CdZnCl4 (I-4)

The starting structure is that of ZnCl2 (I-42d), with half of the Zn replaced by Cd in one ordered arrangement.

How was it computed?
Quantum ESPRESSO relaxed the cell in PBEsol, with GBRV 1.5 ultrasoft PBEsol pseudopotentials, cutoffs of 45 Ry for the orbitals and 360 Ry for the density, and Gaussian smearing of 0.02 eV. That geometry also served for the hybrid HSE06@PBE (GPAW) and AM05+U (VASP; U = 7.5 eV on Zn d). A copy was also relaxed with the machine-learned potential PET-MAD-S 1.6.

Computing times, on virtual CPUs of a shared server
Method | k-points | One run
PBEsol (Quantum ESPRESSO) | 6×6×6 | 3.3 min on 2 CPUs
AM05+U (VASP) | 6×6×6 | not given
HSE06@PBE (GPAW) | 4×4×4 | not given
PET-MAD-S 1.6 | n/a | under 1 s on 1 CPU
One run is the wall time to compute the 6-atom cell from scratch, at fixed geometry with those k-points, plus any analysis of its bands, orbitals and charges, which differs between methods.

Where are the atoms?
data_CdZnCl4
_symmetry_space_group_name_H-M 'I-4'
_symmetry_Int_Tables_number 82
_cell_length_a 5.616
_cell_length_b 5.616
_cell_length_c 10.546
_cell_angle_alpha 90
_cell_angle_beta 90
_cell_angle_gamma 90
loop_
_atom_site_label
_atom_site_fract_x
_atom_site_fract_y
_atom_site_fract_z
Cl1 0.2729 0.2548 0.38
Zn1 0 0 0
Cd1 0 0.5 0.25

Zn has 4 Cl at 2.26 Å; Cd has 4 Cl at 2.47 Å.

What is known of its stability?
At 0 K, local-orbital PBEsol in the program SIESTA finds no imaginary vibration at the zone centre.

What does the calculation predict?
Property | Method and value
Band gap (eV) | PBEsol gives 3.48, HSE06@PBE gives 5.01, AM05+U gives 3.78
Formation energy (eV/atom) | PBEsol gives −1.120, PET-MAD-S 1.6 gives −1.344
Volume per atom (Å³) | PBEsol gives 27.72, PET-MAD-S 1.6 gives 28.42
Bulk modulus (GPa) | PET-MAD-S 1.6 gives 7
Harmonic-mean electron mass (m_e) | PBEsol gives 0.454, AM05+U gives 0.482
Harmonic-mean hole mass (m_e) | PBEsol gives 1.16, AM05+U gives 1.23

In PBEsol the gap is direct; the valence edge is mainly Cl p; the conduction edge is mainly Cd s and Cl p.